Computed properties of Fe4PdNi5 (Pmmm)

The starting structure is a calculated one from the Alexandria database (agm006041779).

Method
Structure relaxed by PBEsol in our DFT code. Also run on that structure: the hybrid HSE06 (our DFT code) and r2SCAN (VASP). Relaxed separately: the machine-learned potential SevenNet-l3i5.

Computing times, on virtual CPUs of a shared AMD EPYC server
Method | k-points | One run
PBEsol (our DFT code) | 12×8×2 | 96 s on 1 CPU
r2SCAN (VASP) | 12×8×2 | not given
HSE06 (our DFT code) | 11×8×2 | 1.7 min on 8 CPUs
HSE03 (our DFT code) | 11×8×2 | 2 min on 8 CPUs
SevenNet-l3i5 | n/a | under 1 s on 1 CPU
One run is the wall time to compute the 10-atom cell from scratch, at fixed geometry with those k-points, plus any analysis of its bands, orbitals and charges, which differs between methods.

HSE06 tends to make a metal's bands too wide and its moments too large, so a GGA is often nearer to measurement. The density of states is a broadened average over interpolated bands, and can be 20% or more from the value at the Fermi level itself. Bulk Fe4PdNi5 was computed with parallel spins. At its relaxed geometry under PBEsol, the lower of two antiparallel starts ends within 15 meV per magnetic atom, so the true order is left open.

Properties
Property | Method and value
Formation energy (eV/atom) | PBEsol gives −0.034, SevenNet-l3i5 gives −0.079
Spin moment per atom (μB) | PBEsol gives 1.42, HSE06 gives 1.64, r2SCAN gives 1.50
Volume per atom (Å³) | PBEsol gives 11.21, SevenNet-l3i5 gives 11.67
Bulk modulus (GPa) | PBEsol gives 213, SevenNet-l3i5 gives 217
Density of states at E_F (states/eV per atom) | PBEsol gives 0.73, HSE06 gives 0.30, r2SCAN gives 0.60
Shear modulus (GPa) | PBEsol gives 94, SevenNet-l3i5 gives 65
Debye temperature from elasticity (K) | PBEsol gives 474, SevenNet-l3i5 gives 400

It has no band gap in PBEsol, and the states at the Fermi level are mainly Fe d and Ni d. It has none in HSE06 or HSE03 either. The force field EAM disagrees on the bulk modulus, giving 142 GPa.

Stability
At 0 K, PBEsol finds no imaginary vibration at the zone centre.

Structure
The crystal is orthorhombic (Pmmm). Its primitive cell in fractional coordinates:
a, b, c = 2.525, 3.493, 12.712 Å; α, β, γ = 90°, 90°, 90°
Fe 0 0 0.0962
Fe 0 0 0.9038
Fe 0 0 0.2935
Fe 0 0 0.7065
Ni 0.5 0.5 0
Ni 0.5 0.5 0.1945
Ni 0.5 0.5 0.8055
Ni 0.5 0.5 0.388
Ni 0.5 0.5 0.612
Pd 0 0 0.5